Relaxed structures: KNaMg2Bi2

In KNaMg2Bi2, every Na atom was replaced by Li or Rb. Each began in the structure of KNaMg2Bi2, and the atoms and the lattice relaxed within its symmetry.

KNaMg2Bi2 (P4mm), relaxed in AM05 (Quantum ESPRESSO):
{"group": "P4mm", "cell": {"a": 4.786, "c": 8.208}, "sites": [["Bi", "1a", 0, 0, 0.4237], ["Bi", "1b", 0.5, 0.5, 0.8579], ["K", "1a", 0, 0, 0.9974], ["Mg", "2c", 0, 0.5, 0.6424], ["Na", "1b", 0.5, 0.5, 0.3115]]}

KNaMg2Bi2 (P4mm), relaxed in LAK (VASP):
{"group": "P4mm", "cell": {"a": 4.85, "c": 8.298}, "sites": [["Bi", "1a", 0, 0, 0.421], ["Bi", "1b", 0.5, 0.5, 0.8604], ["K", "1a", 0, 0, 0.9955], ["Mg", "2c", 0, 0.5, 0.6424], ["Na", "1b", 0.5, 0.5, 0.3136]]}

KLiMg2Bi2 (P4mm), relaxed in PBEsol (VASP):
{"group": "P4mm", "cell": {"a": 4.653, "c": 8.573}, "sites": [["Bi", "1a", 0, 0, 0.4078], ["Bi", "1b", 0.5, 0.5, 0.836], ["K", "1a", 0, 0, 0.9999], ["Li", "1b", 0.5, 0.5, 0.3712], ["Mg", "2c", 0, 0.5, 0.6302]]}

KLiMg2Bi2 (P4mm), relaxed in AM05 (Quantum ESPRESSO):
{"group": "P4mm", "cell": {"a": 4.663, "c": 8.699}, "sites": [["Bi", "1a", 0, 0, 0.4069], ["Bi", "1b", 0.5, 0.5, 0.8311], ["K", "1a", 0, 0, 0.9975], ["Li", "1b", 0.5, 0.5, 0.3836], ["Mg", "2c", 0, 0.5, 0.6281]]}

KLiMg2Bi2 (P4mm), relaxed in LAK (VASP):
{"group": "P4mm", "cell": {"a": 4.745, "c": 8.814}, "sites": [["Bi", "1a", 0, 0, 0.4035], ["Bi", "1b", 0.5, 0.5, 0.8298], ["K", "1a", 0, 0, 0.9949], ["Li", "1b", 0.5, 0.5, 0.3955], ["Mg", "2c", 0, 0.5, 0.6259]]}

KLiMg2Bi2 (P4mm), relaxed in LDA (SIESTA):
{"group": "P4mm", "cell": {"a": 4.622, "c": 8.25}, "sites": [["Bi", "1a", 0, 0, 0.4057], ["Bi", "1b", 0.5, 0.5, 0.8501], ["K", "1a", 0, 0, 0.9976], ["Li", "1b", 0.5, 0.5, 0.3548], ["Mg", "2c", 0, 0.5, 0.6336]]}

KRbMg2Bi2 (P4mm), relaxed in AM05 (Quantum ESPRESSO):
{"group": "P4mm", "cell": {"a": 4.917, "c": 8.591}, "sites": [["Bi", "1a", 0, 0, 0.4489], ["Bi", "1b", 0.5, 0.5, 0.8493], ["K", "1a", 0, 0, 0.9844], ["Mg", "2c", 0, 0.5, 0.648], ["Rb", "1b", 0.5, 0.5, 0.2968]]}

KRbMg2Bi2 (P4mm), relaxed in LAK (VASP):
{"group": "P4mm", "cell": {"a": 4.993, "c": 8.695}, "sites": [["Bi", "1a", 0, 0, 0.447], ["Bi", "1b", 0.5, 0.5, 0.8521], ["K", "1a", 0, 0, 0.9833], ["Mg", "2c", 0, 0.5, 0.6483], ["Rb", "1b", 0.5, 0.5, 0.2963]]}

KRbMg2Bi2 (P4mm), relaxed in LDA (SIESTA):
{"group": "P4mm", "cell": {"a": 4.833, "c": 8.381}, "sites": [["Bi", "1a", 0, 0, 0.4414], ["Bi", "1b", 0.5, 0.5, 0.855], ["K", "1a", 0, 0, 0.9904], ["Mg", "2c", 0, 0.5, 0.6476], ["Rb", "1b", 0.5, 0.5, 0.2934]]}
